Computed properties of LaYRh6Al4 (P6/mmm)

This crystal was derived from LaYRu6Sn4 (P6/mmm; itself made from YRu3Si2 by substitution) by replacing Ru by Rh, then replacing Sn by Al.

The geometry is from PBE (VASP, 450 eV cutoff) under symmetry constraints. Values from the machine-learned potential PET-OMat-S follow a separate relaxation.

Computing times, on virtual CPUs of a shared server
Method | k-points | One run
PBE (VASP) | 6×6×4 | 2.5 min on 2 CPUs
r2SCAN (VASP) | 6×6×4 | 9.7 min on 2 CPUs
PET-OMat-S | n/a | under 1 s on 1 CPU
One run is the wall time to compute the 12-atom cell from scratch, at fixed geometry with those k-points, plus any analysis of its bands, orbitals and charges, which differs between methods.

The density of states is a broadened average over interpolated bands, and can be 20% or more from the value at the Fermi level itself.

data_LaYRh6Al4
_symmetry_space_group_name_H-M 'P6/mmm'
_symmetry_Int_Tables_number 191
_cell_length_a 5.667
_cell_length_b 5.667
_cell_length_c 7.508
_cell_angle_alpha 90
_cell_angle_beta 90
_cell_angle_gamma 120
loop_
_atom_site_label
_atom_site_fract_x
_atom_site_fract_y
_atom_site_fract_z
Y1 0 0 0
Rh1 0 0.5 0.2483
Al1 0.3333 0.6667 0
Al2 0.3333 0.6667 0.5
La1 0 0 0.5

Property | PBE | PET-OMat-S
Formation energy (eV/atom) | −0.890 | −0.890
Volume per atom (Å³) | 17.40 | 17.38
Bulk modulus (GPa) | n/a | 136
Density of states within 0.4 eV of E_F (states/eV per atom) | 0.51 | n/a
Highest phonon at Γ (cm⁻¹) | n/a | 413

It has no band gap in PBE, and the states at the Fermi level are mainly Rh d.

At 0 K, local-orbital rev-vdW-DF2 in the program CP2K finds no imaginary vibration at the zone centre, though PET-OMat-S finds it unstable, with imaginary vibration in a supercell of 48 atoms (down to 43i cm⁻¹).